Relaxed structures: Cr2Pt9Cu

The Cr and Cu atoms of Cr2Pt9Cu were arranged in different patterns on the sites that they share. All patterns used one cell of 24 atoms with 6 of these sites, and the atoms and the lattice relaxed.

Cr2Pt9Cu (P4/mmm), spin-polarized, relaxed in PBEsol (VASP):
{"group": "P4/mmm", "cell": {"a": 3.852, "c": 11.546}, "sites": [["Cr", "2g", 0, 0, 0.3308], ["Cu", "1a", 0, 0, 0], ["Pt", "1c", 0.5, 0.5, 0], ["Pt", "2e", 0, 0.5, 0.5], ["Pt", "2h", 0.5, 0.5, 0.3332], ["Pt", "4i", 0, 0.5, 0.1677]]}

Cr2Pt9Cu (I4/mmm), I4/mmm order with 56% unlike pairs, spin-polarized, relaxed in PBEsol (VASP):
{"group": "I4/mmm", "cell": {"a": 5.451, "c": 23.043}, "sites": [["Cr", "4e", 0, 0, 0.0825], ["Cr", "4e", 0, 0, 0.2499], ["Cu", "4e", 0, 0, 0.4171], ["Pt", "4d", 0, 0.5, 0.25], ["Pt", "8g", 0, 0.5, 0.0832], ["Pt", "8h", 0.2478, 0.2478, 0], ["Pt", "16m", 0.2491, 0.2491, 0.1668]]}
